Hexagonal EuCu4Cd2In2 from first principles

The starting structure is that of DyPt4In4 (P63/mmc), with Dy replaced by Eu, the In on one of its sites replaced by Cd, and Pt replaced by Cu.

Method
VASP relaxed the atoms and the lattice in PBE+U, with PBE PAW potentials (Cu, Cd, In_d, Eu), a 520 eV cutoff, Gaussian smearing of 0.1 eV, U = 6 eV on Eu f and 7×7×2 k-points along the computed cell's own vectors. The spins are collinear and spin–orbit coupling is left out, so no moment has an orbital part. An atom's moment is the part within a sphere round it, so the atoms' moments needn't add up to the cell's. In a test, a search of spin orders like the one below ended with antiparallel spins for three in four known antiferromagnets, and with parallel ones for seven in eight ferromagnets.

Computing times, on virtual CPUs of a shared server
Method | k-points | Work | Runs | Total CPU time
PBE+U (VASP) | 7×7×2 | 1 cell of 18 atoms, relaxed | 9 | 49 h
A total includes any relaxation, mostly from another method's geometry, and further runs for band edges, spin states, other properties or references, whose cells and meshes can differ.

The PBE+U formation energy is against the pure elements, each relaxed by the same method, and has no fitted corrections. In a test on known compounds, such values lay typically 0.05 eV per atom from measured enthalpies, and over 0.18 in one case of ten. It doesn't show whether the crystal is stable against other compounds.

Results
Net spin moment of the 18-atom cell: PBE+U gives 14.41 μB
Formation energy: PBE+U gives −0.018 eV/atom
Volume: PBE+U gives 20.89 Å³ per atom

In PBE+U the state given has parallel spins, and no gap or one of under 0.1 eV. Its spins started with sizes of 7 μB on Eu. The crystal was first relaxed from a start with parallel spins, and one other pattern of signs was then tried at that geometry. The first state is the one given. The other had antiparallel spins that cancel, and lay 2 meV per atom of Eu above it. So small a difference leaves the true order open. The relaxation kept the symmetry of the atoms and their starting spins. Any distortions of under 0.02 Å were then averaged out.

Structure
The crystal is hexagonal, P63/mmc (No. 194), with a = 4.575 Å, c = 20.748 Å. These and the sites are of the conventional cell, and the computed one has 18 atoms.

Element | Site | Position | Spin moment in PBE+U (μB)
Cu | 4f | 1/3, 2/3, 0.0970 | 0.00
Cu | 4f | 2/3, 1/3, 0.1634 | 0.00
Cd | 4e | 0, 0, 0.1372 | 0.00
In | 4f | 2/3, 1/3, 0.0366 | 0.00
Eu | 2c | 1/3, 2/3, 1/4 | 6.73